Relaxed structures: RbZn2BO3Cl2

Hydrostatic pressure was applied to RbZn2BO3Cl2. The atoms and the lattice relaxed at each pressure.

RbZn2BO3Cl2 (R32), relaxed in r2SCAN+D4:
{"group": "R32", "cell": {"a": 4.965, "c": 27.133}, "sites": [["B", "3b", 0, 0, 0.5], ["Cl", "6c", 0, 0, 0.2757], ["O", "9e", 0, 0.7234, 0.5], ["Rb", "3a", 0, 0, 0], ["Zn", "6c", 0, 0, 0.1928]]}

RbZn2BO3Cl2 (R32), at 1.5 GPa, relaxed in r2SCAN:
{"group": "R32", "cell": {"a": 4.958, "c": 26.159}, "sites": [["B", "3b", 0, 0, 0.5], ["Cl", "6c", 0, 0, 0.2788], ["O", "9e", 0, 0.7234, 0.5], ["Rb", "3a", 0, 0, 0], ["Zn", "6c", 0, 0, 0.1934]]}

RbZn2BO3Cl2 (R32), at 1.5 GPa, relaxed in PBEsol:
{"group": "R32", "cell": {"a": 4.958, "c": 25.661}, "sites": [["B", "3b", 0, 0, 0.5], ["Cl", "6c", 0, 0, 0.2805], ["O", "9e", 0, 0.7227, 0.5], ["Rb", "3a", 0, 0, 0], ["Zn", "6c", 0, 0, 0.1939]]}

RbZn2BO3Cl2 (R32), at 3 GPa, relaxed in r2SCAN:
{"group": "R32", "cell": {"a": 4.958, "c": 24.946}, "sites": [["B", "3b", 0, 0, 0.5], ["Cl", "6c", 0, 0, 0.2826], ["O", "9e", 0, 0.7238, 0.5], ["Rb", "3a", 0, 0, 0], ["Zn", "6c", 0, 0, 0.1938]]}

RbZn2BO3Cl2 (R32), at 3 GPa, relaxed in PBEsol:
{"group": "R32", "cell": {"a": 4.959, "c": 24.379}, "sites": [["B", "3b", 0, 0, 0.5], ["Cl", "6c", 0, 0, 0.2848], ["O", "9e", 0, 0.7231, 0.5], ["Rb", "3a", 0, 0, 0], ["Zn", "6c", 0, 0, 0.1944]]}

RbZn2BO3Cl2 (R32), at 6 GPa, relaxed in r2SCAN:
{"group": "R32", "cell": {"a": 4.996, "c": 22.254}, "sites": [["B", "3b", 0, 0, 0.5], ["Cl", "6c", 0, 0, 0.2916], ["O", "9e", 0, 0.7262, 0.5], ["Rb", "3a", 0, 0, 0], ["Zn", "6c", 0, 0, 0.1935]]}

RbZn2BO3Cl2 (R32), at 6 GPa, relaxed in PBEsol:
{"group": "R32", "cell": {"a": 5.003, "c": 21.503}, "sites": [["B", "3b", 0, 0, 0.5], ["Cl", "6c", 0, 0, 0.2954], ["O", "9e", 0, 0.7257, 0.5], ["Rb", "3a", 0, 0, 0], ["Zn", "6c", 0, 0, 0.1944]]}

RbZn2BO3Cl2 (R32), at 6 GPa, relaxed in r2SCAN+D4:
{"group": "R32", "cell": {"a": 5.013, "c": 21.614}, "sites": [["B", "3b", 0, 0, 0.5], ["Cl", "6c", 0, 0, 0.294], ["O", "9e", 0, 0.727, 0.5], ["Rb", "3a", 0, 0, 0], ["Zn", "6c", 0, 0, 0.1932]]}
